Computed properties of TaTi3Mo5 (Cm)

TaTi3Mo5 was modelled from Nb4Mo5 (Fmmm) by replacing Nb by Ti, then replacing 25% of the Ti by Ta in an ordered pattern.

The geometry is from r2SCAN (VASP, 450 eV cutoff) under symmetry constraints. Values from PBEsol (GPAW) and the machine-learned potential PET-OMat-S follow a separate relaxation.

Computing times, on virtual CPUs of a shared Intel Xeon server
Method | k-points | One run
r2SCAN (VASP) | 8×8×8 | not given
r2SCAN (GPAW) | 8×8×8 | 30 min on 8 CPUs
PBEsol (GPAW) | 8×8×8 | 6.8 min on 8 CPUs
SCAN+rVV10 (VASP) | 8×8×8 | not given
PET-OMat-S | n/a | under 1 s on 1 CPU
One run is the wall time to compute the 9-atom cell from scratch, at fixed geometry with those k-points, plus any analysis of its bands, orbitals and charges, which differs between methods.

The density of states is a broadened average over interpolated bands, and can be 20% or more from the value at the Fermi level itself.

data_TaTi3Mo5
_symmetry_space_group_name_H-M 'Cm'
_symmetry_Int_Tables_number 8
_cell_length_a 9.491
_cell_length_b 4.567
_cell_length_c 8.183
_cell_angle_alpha 90
_cell_angle_beta 125.23
_cell_angle_gamma 90
loop_
_atom_site_label
_atom_site_fract_x
_atom_site_fract_y
_atom_site_fract_z
Ta1 0.3253 0 0.3328
Ti1 0.678 0 0.6703
Ti2 0.0051 0 0.3288
Ti3 0.9935 0 0.6716
Mo1 0.9991 0 0.999
Mo2 0.334 0 0.9991
Mo3 0.6636 0 0.9982
Mo4 0.3388 0 0.6764
Mo5 0.6626 0 0.3239

Property | Method and value
Formation energy (eV/atom) | r2SCAN gives −0.092, PBEsol gives −0.102, PET-OMat-S gives −0.096
Volume per atom (Å³) | r2SCAN gives 16.10, PBEsol gives 15.66, PET-OMat-S gives 16.20
Bulk modulus (GPa) | PET-OMat-S gives 180
Density of states within 0.4 eV of E_F (states/eV per atom) | r2SCAN gives 1.05, PBEsol gives 1.08

It has no band gap in r2SCAN, and the states at the Fermi level are mainly Mo d and Ti d.

At 0 K, PET-OMat-S finds no imaginary vibration in a supercell of 72 atoms.